Relaxed structures: MoRu

In MoRu, every Ru atom was replaced by Ag, Ir or Pt. Each began in the structure of MoRu, and the atoms and the lattice relaxed within its symmetry.

MoPt (P-6m2), held on the lattice of MoRu, relaxed in PBEsol (GPAW):
{"group": "P-6m2", "cell": {"a": 2.738, "c": 4.399}, "sites": [["Mo", "1a", 0, 0, 0], ["Pt", "1d", "1/3", "2/3", 0.5]]}
